Crystal record: Pb3Si4Ge (Pm)

Pb3Si4Ge was built from Sn3Ge5 (Pmm2; itself made from Ge by substitution) by replacing Sn by Pb, then replacing 80% of the Ge by Si in an ordered pattern.

How was it computed?
Our DFT code relaxed the cell in r2SCAN, with our DFT code's soft PAW datasets, plane waves to 500 eV, Gaussian smearing of 0.1 eV. A copy was also relaxed with PBEsol (our DFT code) and the machine-learned potential PET-MAD-S 1.6.

Computing times, on virtual CPUs of a shared AMD EPYC server
Method | k-points | One run
r2SCAN (our DFT code) | 10×5×7 | 2.1 min on 1 CPU
PBEsol (our DFT code) | 10×5×7 | 84 s on 1 CPU
r2SCAN+rVV10 (VASP) | 10×5×7 | not given
HSE06 (our DFT code) | 8×4×6 | 68 s on 6 CPUs
PET-MAD-S 1.6 | n/a | under 1 s on 1 CPU
One run is the wall time to compute the 8-atom cell from scratch, at fixed geometry with those k-points, plus any analysis of its bands, orbitals and charges, which differs between methods.

The density of states is a broadened average over interpolated bands, and can be 20% or more from the value at the Fermi level itself.

Where are the atoms?
The crystal is monoclinic (Pm). Its primitive cell in extended XYZ format, in Å:
8
Lattice="4.0798 0 0 0 8.5858 -0.003 0 -0.0021 6.226" pbc="T T T"
Si 0 8.548 6.019
Si 2.04 6.591 3.308
Si 0 6.675 4.589
Si 2.04 1.999 3.241
Ge 0 1.911 4.587
Pb 2.04 8.561 1.476
Pb 0 4.322 5.984
Pb 2.04 4.311 1.913

What is known of its stability?
At 0 K, r2SCAN finds no imaginary vibration at the zone centre. In r2SCAN it is unstable against its elements.

What does the calculation predict?
Property | r2SCAN | PBEsol | PET-MAD-S 1.6
Formation energy (eV/atom) | 0.296 | 0.323 | 0.303
Volume per atom (Å³) | 27.26 | 26.95 | 27.52
Bulk modulus (GPa) | n/a | 52 | 55
Density of states within 0.4 eV of E_F (states/eV per atom) | 0.21 | 0.26 | n/a
Shear modulus (GPa) | n/a | 19 | 23
Debye temperature from elasticity (K) | n/a | 197 | 216

It has no band gap in r2SCAN. It has none in HSE06 either.